Crystal record: NbAlBi (Cc)

NbAlBi was derived from NbGaBi (Cc; itself made from VSn2 by substitution) by replacing Ga by Al.

Method
Structure relaxed by PBE in the program VASP. Relaxed separately: the machine-learned potential PET-OMat-S.

Computing times, on virtual CPUs of a shared server
Method | k-points | One run
PBE (VASP) | 6×6×3 | 2.5 min on 4 CPUs
PET-OMat-S | n/a | under 1 s on 1 CPU
One run is the wall time to compute the 12-atom cell from scratch, at fixed geometry with those k-points, plus any analysis of its bands, orbitals and charges, which differs between methods.

The density of states is a broadened average over interpolated bands, and can be 20% or more from the value at the Fermi level itself.

Properties
Formation energy (eV/atom): PBE gives 0.056, PET-OMat-S gives 0.071
Volume per atom (Å³): PBE gives 22.16, PET-OMat-S gives 22.16
Bulk modulus (GPa): PET-OMat-S gives 86
Density of states within 0.4 eV of E_F (states/eV per atom): PBE gives 0.60

It has no band gap in PBE.

Stability
At 0 K, PET-OMat-S finds no imaginary vibration in a supercell of 48 atoms. In PBE it is unstable against its elements.

Structure
The crystal is monoclinic (Cc). Its primitive cell in fractional coordinates:
a, b, c = 5.675, 5.675, 9.904 Å; α, β, γ = 97.75°, 97.75°, 120.03°
Al 0.3183 0.401 0.4929
Al 0.401 0.3183 0.9929
Al 0.0982 0.8467 0.6764
Al 0.8467 0.0982 0.1764
Nb 0.6145 0.3791 0.7481
Nb 0.3745 0.1335 0.2397
Nb 0.1335 0.3745 0.7397
Nb 0.3791 0.6145 0.2481
Bi 0.6653 0.076 0.498
Bi 0.076 0.6653 0.998
Bi 0.9258 0.6671 0.3449
Bi 0.6671 0.9258 0.8449